Relaxed structures: HfFe5

Biaxial strain was applied to HfFe5 in the (001) plane. Positive strain is tensile. The atoms and the rest of the lattice relaxed, so that the only stress is the imposed one.

HfFe5 (F-43m), spin-polarized, relaxed in LDA (our DFT code):
{"group": "F-43m", "cell": {"a": 6.6}, "sites": [["Fe", "4c", 0.25, 0.25, 0.25], ["Fe", "16e", 0.1241, 0.1241, 0.6241], ["Hf", "4a", 0, 0, 0]]}

HfFe5 (F-43m), -2% biaxial strain in the (001) plane, spin-polarized, relaxed in PBEsol (VASP):
{"group": "I-4m2", "cell": {"a": 4.635, "c": 6.813}, "sites": [["Fe", "2d", 0, 0.5, 0.75], ["Fe", "8i", 0, 0.2474, 0.3748], ["Hf", "2a", 0, 0, 0]]}

HfFe5 (F-43m), -2% biaxial strain in the (001) plane, spin-polarized, relaxed in LDA (our DFT code):
{"group": "I-4m2", "cell": {"a": 4.573, "c": 6.734}, "sites": [["Fe", "2d", 0, 0.5, 0.75], ["Fe", "8i", 0, 0.2471, 0.3746], ["Hf", "2a", 0, 0, 0]]}

HfFe5 (F-43m), -2% biaxial strain in the (001) plane, spin-polarized, relaxed in r2SCAN (our DFT code):
{"group": "I-4m2", "cell": {"a": 4.739, "c": 6.954}, "sites": [["Fe", "2d", 0, 0.5, 0.75], ["Fe", "8i", 0, 0.2481, 0.3744], ["Hf", "2a", 0, 0, 0]]}

HfFe5 (F-43m), -1% biaxial strain in the (001) plane, spin-polarized, relaxed in PBEsol (VASP):
{"group": "I-4m2", "cell": {"a": 4.682, "c": 6.75}, "sites": [["Fe", "2d", 0, 0.5, 0.75], ["Fe", "8i", 0, 0.2479, 0.3753], ["Hf", "2a", 0, 0, 0]]}

HfFe5 (F-43m), -1% biaxial strain in the (001) plane, spin-polarized, relaxed in LDA (our DFT code):
{"group": "I-4m2", "cell": {"a": 4.62, "c": 6.667}, "sites": [["Fe", "2d", 0, 0.5, 0.75], ["Fe", "8i", 0, 0.2477, 0.3753], ["Hf", "2a", 0, 0, 0]]}

HfFe5 (F-43m), -1% biaxial strain in the (001) plane, spin-polarized, relaxed in r2SCAN (our DFT code):
{"group": "I-4m2", "cell": {"a": 4.787, "c": 6.895}, "sites": [["Fe", "2d", 0, 0.5, 0.75], ["Fe", "8i", 0, 0.2486, 0.3749], ["Hf", "2a", 0, 0, 0]]}

HfFe5 (F-43m), +1% biaxial strain in the (001) plane, spin-polarized, relaxed in PBEsol (VASP):
{"group": "I-4m2", "cell": {"a": 4.776, "c": 6.627}, "sites": [["Fe", "2d", 0, 0.5, 0.75], ["Fe", "8i", 0, 0.2491, 0.3763], ["Hf", "2a", 0, 0, 0]]}

HfFe5 (F-43m), +1% biaxial strain in the (001) plane, spin-polarized, relaxed in LDA (our DFT code):
{"group": "I-4m2", "cell": {"a": 4.713, "c": 6.532}, "sites": [["Fe", "2c", 0, 0.5, 0.25], ["Fe", "8i", 0, 0.2489, 0.6235], ["Hf", "2a", 0, 0, 0]]}

HfFe5 (F-43m), +1% biaxial strain in the (001) plane, spin-polarized, relaxed in r2SCAN (our DFT code):
{"group": "I-4m2", "cell": {"a": 4.884, "c": 6.783}, "sites": [["Fe", "2d", 0, 0.5, 0.75], ["Fe", "8i", 0, 0.2497, 0.376], ["Hf", "2a", 0, 0, 0]]}

HfFe5 (F-43m), +2% biaxial strain in the (001) plane, spin-polarized, relaxed in PBEsol (VASP):
{"group": "I-4m2", "cell": {"a": 4.824, "c": 6.564}, "sites": [["Fe", "2d", 0, 0.5, 0.75], ["Fe", "8i", 0, 0.2498, 0.3768], ["Hf", "2a", 0, 0, 0]]}

HfFe5 (F-43m), +2% biaxial strain in the (001) plane, spin-polarized, relaxed in LDA (our DFT code):
{"group": "I-4m2", "cell": {"a": 4.76, "c": 6.463}, "sites": [["Fe", "2c", 0, 0.5, 0.25], ["Fe", "8i", 0, 0.2495, 0.6228], ["Hf", "2a", 0, 0, 0]]}

HfFe5 (F-43m), +2% biaxial strain in the (001) plane, spin-polarized, relaxed in r2SCAN (our DFT code):
{"group": "I-4m2", "cell": {"a": 4.932, "c": 6.728}, "sites": [["Fe", "2d", 0, 0.5, 0.75], ["Fe", "8i", 0, 0.2504, 0.3766], ["Hf", "2a", 0, 0, 0]]}

HfFe5 (F-43m), +2% biaxial strain in the (001) plane, other dimensions held, spin-polarized, relaxed in PBEsol (VASP):
{"group": "I-4m2", "cell": {"a": 4.824, "c": 6.688}, "sites": [["Fe", "2d", 0, 0.5, 0.75], ["Fe", "8i", 0, 0.2493, 0.3762], ["Hf", "2a", 0, 0, 0]]}

HfFe5 (F-43m), +2% biaxial strain in the (001) plane, other dimensions held, spin-polarized, relaxed in LDA (our DFT code):
{"group": "I-4m2", "cell": {"a": 4.76, "c": 6.6}, "sites": [["Fe", "2c", 0, 0.5, 0.25], ["Fe", "8i", 0, 0.2488, 0.6235], ["Hf", "2a", 0, 0, 0]]}

HfFe5 (F-43m), +2% biaxial strain in the (001) plane, other dimensions held, spin-polarized, relaxed in r2SCAN (our DFT code):
{"group": "I-4m2", "cell": {"a": 4.932, "c": 6.838}, "sites": [["Fe", "2d", 0, 0.5, 0.75], ["Fe", "8i", 0, 0.2498, 0.376], ["Hf", "2a", 0, 0, 0]]}
